Relaxed structures: MgHgSe2

Biaxial strain was applied to MgHgSe2 in the (10-10) plane. Positive strain is tensile. Indices refer to the conventional cell of the ordered crystal (R3m). On the cubic axes of the simpler crystal in which Mg and Hg aren't told apart, (10-10) is of the type {211}. The atoms and the rest of the lattice relaxed, so that the only stress is the imposed one.

MgHgSe2 (R3m), -2% biaxial strain in the (10-10) plane, relaxed in LDA (VASP):
{"group": "Cm", "cell": {"a": 7.533, "b": 4.168, "c": 7.198, "beta": 111.67}, "sites": [["Hg", "2a", 0.0037, 0.5, 0.5002], ["Mg", "2a", 0.0041, 0, 0.0103], ["Se", "2a", 0.3661, 0, 0.1078], ["Se", "2a", 0.3761, 0.5, 0.6317]]}

MgHgSe2 (R3m), -1% biaxial strain in the (10-10) plane, relaxed in LDA (VASP):
{"group": "Cm", "cell": {"a": 7.45, "b": 4.211, "c": 7.227, "beta": 110.71}, "sites": [["Hg", "2a", 0.4988, 0, 0.5011], ["Mg", "2a", 0.4965, 0.5, 0.9913], ["Se", "2a", 0.1234, 0, 0.3676], ["Se", "2a", 0.1313, 0.5, 0.89]]}

MgHgSe2 (R3m), +1% biaxial strain in the (10-10) plane, relaxed in LDA (VASP):
{"group": "Cm", "cell": {"a": 7.285, "b": 4.296, "c": 7.287, "beta": 108.83}, "sites": [["Hg", "2a", 0.0025, 0.5, 0.5032], ["Mg", "2a", 0.4987, 0.5, 0.9941], ["Se", "2a", 0.1213, 0, 0.3664], ["Se", "2a", 0.1275, 0.5, 0.8863]]}

MgHgSe2 (R3m), +2% biaxial strain in the (10-10) plane, relaxed in LDA (VASP):
{"group": "Cm", "cell": {"a": 7.204, "b": 4.339, "c": 7.317, "beta": 107.87}, "sites": [["Hg", "2a", 0.0041, 0.5, 0.5043], ["Mg", "2a", 0.4998, 0.5, 0.9953], ["Se", "2a", 0.1202, 0, 0.3658], ["Se", "2a", 0.1259, 0.5, 0.8846]]}

MgHgSe2 (R3m), +2% biaxial strain in the (10-10) plane, other dimensions held, relaxed in LDA (VASP):
{"group": "Cm", "cell": {"a": 7.367, "b": 4.339, "c": 7.386, "beta": 109.42}, "sites": [["Hg", "2a", 0.4978, 0, 0.4974], ["Mg", "2a", 0.0005, 0, 0.0054], ["Se", "2a", 0.3726, 0, 0.1146], ["Se", "2a", 0.3791, 0.5, 0.6326]]}
